Relaxed structures: ScCoC2

The outermost plane of Co on both faces of a (100) film of ScCoC2 was replaced by Fe, Ni or Ir. The film has 28 atoms in its cell. They relaxed, at the in-plane lattice that an earlier step gave it.

A (100) film of ScCoC2, about 12 Å thick, relaxed in PBEsol:
28
Lattice="3.3262 0 0 0 7.104 0 0 0 22.9787" pbc="T T F"
Co 1.663 0.163 6.52
C 0 2.497 6.475
C 0 1.166 6.649
Sc 0 4.69 6.656
C 1.663 4.622 8.12
C 1.663 6.067 8.077
Sc 1.663 2.431 8.181
Co 0 7.079 8.166
C 0 1.018 9.84
C 0 2.431 9.828
Co 1.663 7.044 9.818
Sc 0 4.616 9.859
Sc 1.663 2.392 11.489
C 1.663 4.569 11.489
C 1.663 5.987 11.489
Co 0 7.047 11.489
C 0 1.018 13.139
Sc 0 4.616 13.12
C 0 2.431 13.15
Co 1.663 7.044 13.16
Sc 1.663 2.431 14.798
Co 0 7.079 14.813
C 1.663 4.622 14.858
C 1.663 6.067 14.902
C 0 1.166 16.33
Sc 0 4.69 16.323
Co 1.663 0.163 16.459
C 0 2.497 16.504

A (100) film of ScCoC2, about 12 Å thick, relaxed in r2SCAN:
28
Lattice="3.3262 0 0 0 7.104 0 0 0 22.9787" pbc="T T F"
C 0 2.483 6.423
Co 1.663 0.142 6.486
C 0 1.165 6.622
Sc 0 4.685 6.597
C 1.663 4.624 8.082
C 1.663 6.066 8.055
Co 0 7.083 8.147
Sc 1.663 2.435 8.152
C 0 1.027 9.829
C 0 2.435 9.812
Sc 0 4.618 9.841
Co 1.663 7.048 9.809
Sc 1.663 2.398 11.489
C 1.663 4.577 11.489
C 1.663 5.99 11.489
Co 0 7.055 11.489
C 0 1.027 13.15
Sc 0 4.618 13.138
C 0 2.435 13.166
Co 1.663 7.048 13.17
Sc 1.663 2.435 14.827
Co 0 7.083 14.832
C 1.663 4.624 14.897
C 1.663 6.066 14.923
C 0 1.165 16.357
Sc 0 4.685 16.382
Co 1.663 0.142 16.493
C 0 2.483 16.556

A (100) film of ScCoC2, about 12 Å thick, with Fe for the outermost Co, spin-polarized, relaxed in PBEsol:
28
Lattice="3.3262 0 0 0 7.104 0 0 0 23.0259" pbc="T T F"
Fe 1.663 0.172 6.516
C 0 2.506 6.487
C 0 1.171 6.662
Sc 0 4.697 6.676
C 1.663 6.06 8.076
Sc 1.663 2.432 8.209
C 1.663 4.616 8.155
Co 0 7.082 8.189
Co 1.663 7.041 9.841
C 0 1.008 9.859
C 0 2.424 9.852
Sc 0 4.613 9.881
Sc 1.663 2.389 11.513
C 1.663 4.57 11.513
C 1.663 5.99 11.513
Co 0 7.045 11.513
Sc 0 4.613 13.145
C 0 1.008 13.167
C 0 2.424 13.173
Co 1.663 7.041 13.185
Sc 1.663 2.432 14.817
Co 0 7.082 14.837
C 1.663 4.616 14.871
C 1.663 6.06 14.95
Sc 0 4.697 16.35
C 0 1.171 16.364
Fe 1.663 0.172 16.509
C 0 2.506 16.539

A (100) film of ScCoC2, about 12 Å thick, with Fe for the outermost Co, spin-polarized, relaxed in r2SCAN (doubtful):
28
Lattice="3.3262 0 0 0 7.104 0 0 0 23.0259" pbc="T T F"
Fe 1.663 0.101 6.379
C 0 2.541 6.418
C 0 1.244 6.636
Sc 0 4.724 6.627
C 1.663 4.588 8.145
C 1.663 6.011 8.091
Co 0 7.091 8.135
Sc 1.663 2.431 8.191
C 0 1.016 9.841
C 0 2.424 9.841
Co 1.663 7.039 9.818
Sc 0 4.606 9.867
Sc 1.663 2.393 11.513
C 1.663 4.575 11.513
C 1.663 5.988 11.513
Co 0 7.051 11.513
C 0 1.016 13.185
C 0 2.424 13.185
Sc 0 4.606 13.159
Co 1.663 7.039 13.208
Sc 1.663 2.431 14.835
C 1.663 4.588 14.881
C 1.663 6.011 14.935
Co 0 7.091 14.891
C 0 1.244 16.39
Sc 0 4.724 16.399
Fe 1.663 0.101 16.647
C 0 2.541 16.608

A (100) film of ScCoC2, about 12 Å thick, with Ni for the outermost Co, relaxed in PBEsol:
28
Lattice="3.3262 0 0 0 7.104 0 0 0 23.0259" pbc="T T F"
Ni 1.663 0.14 6.516
C 0 2.519 6.489
C 0 1.207 6.672
Sc 0 4.699 6.7
C 1.663 4.59 8.147
Sc 1.663 2.411 8.215
C 1.663 6.02 8.163
Co 0 7.072 8.157
Co 1.663 7.041 9.83
C 0 1.028 9.853
C 0 2.436 9.856
Sc 0 4.619 9.878
Sc 1.663 2.411 11.513
C 1.663 4.588 11.513
C 1.663 6.004 11.513
Co 0 7.073 11.513
Sc 0 4.619 13.148
C 0 1.028 13.173
C 0 2.436 13.17
Co 1.663 7.041 13.196
Sc 1.663 2.411 14.811
C 1.663 4.59 14.879
C 1.663 6.02 14.863
Co 0 7.072 14.869
Sc 0 4.699 16.326
C 0 1.207 16.354
Ni 1.663 0.14 16.51
C 0 2.519 16.537

A (100) film of ScCoC2, about 12 Å thick, with Ni for the outermost Co, relaxed in r2SCAN:
28
Lattice="3.3262 0 0 0 7.104 0 0 0 23.0259" pbc="T T F"
C 0 2.512 6.422
Ni 1.663 0.113 6.473
C 0 1.218 6.649
Sc 0 4.704 6.638
C 1.663 4.589 8.106
C 1.663 6.012 8.143
Co 0 7.077 8.127
Sc 1.663 2.41 8.184
C 0 1.034 9.842
C 0 2.438 9.839
Co 1.663 7.042 9.816
Sc 0 4.622 9.859
Sc 1.663 2.415 11.513
C 1.663 4.596 11.513
C 1.663 6.008 11.513
Co 0 7.081 11.513
C 0 1.034 13.184
C 0 2.438 13.187
Sc 0 4.622 13.167
Co 1.663 7.042 13.21
Sc 1.663 2.41 14.842
C 1.663 4.589 14.919
C 1.663 6.012 14.882
Co 0 7.077 14.899
C 0 1.218 16.377
Sc 0 4.704 16.388
Ni 1.663 0.113 16.553
C 0 2.512 16.604

A (100) film of ScCoC2, about 12 Å thick, with Ir for the outermost Co, relaxed in PBEsol:
28
Lattice="3.3262 0 0 0 7.104 0 0 0 23.0259" pbc="T T F"
Ir 1.663 0.07 6.346
C 0 1.205 6.518
C 0 2.549 6.507
Sc 0 4.701 6.652
Sc 1.663 2.435 8.184
C 1.663 4.612 8.167
C 1.663 6.043 8.151
Co 0 7.077 8.18
C 0 2.432 9.848
Co 1.663 7.052 9.841
C 0 1.023 9.856
Sc 0 4.62 9.88
Sc 1.663 2.397 11.513
C 1.663 4.571 11.513
C 1.663 5.987 11.513
Co 0 7.052 11.513
Sc 0 4.62 13.145
C 0 1.023 13.169
C 0 2.432 13.178
Co 1.663 7.052 13.185
Sc 1.663 2.435 14.842
Co 0 7.077 14.846
C 1.663 4.612 14.859
C 1.663 6.043 14.875
Sc 0 4.701 16.374
C 0 1.205 16.508
C 0 2.549 16.519
Ir 1.663 0.07 16.679

A (100) film of ScCoC2, about 12 Å thick, with Ir for the outermost Co, relaxed in r2SCAN:
28
Lattice="3.3262 0 0 0 7.104 0 0 0 23.0259" pbc="T T F"
Ir 1.663 0.06 6.307
C 0 2.542 6.449
C 0 1.208 6.485
Sc 0 4.701 6.594
C 1.663 4.614 8.133
C 1.663 6.04 8.139
Sc 1.663 2.438 8.151
Co 0 7.078 8.157
C 0 1.029 9.844
C 0 2.433 9.829
Co 1.663 7.053 9.83
Sc 0 4.619 9.863
Sc 1.663 2.399 11.513
C 1.663 4.574 11.513
C 1.663 5.984 11.513
Co 0 7.057 11.513
C 0 1.029 13.182
C 0 2.433 13.196
Sc 0 4.619 13.162
Co 1.663 7.053 13.196
Sc 1.663 2.438 14.875
C 1.663 4.614 14.893
C 1.663 6.04 14.887
Co 0 7.078 14.868
Sc 0 4.701 16.432
C 0 1.208 16.541
C 0 2.542 16.577
Ir 1.663 0.06 16.719
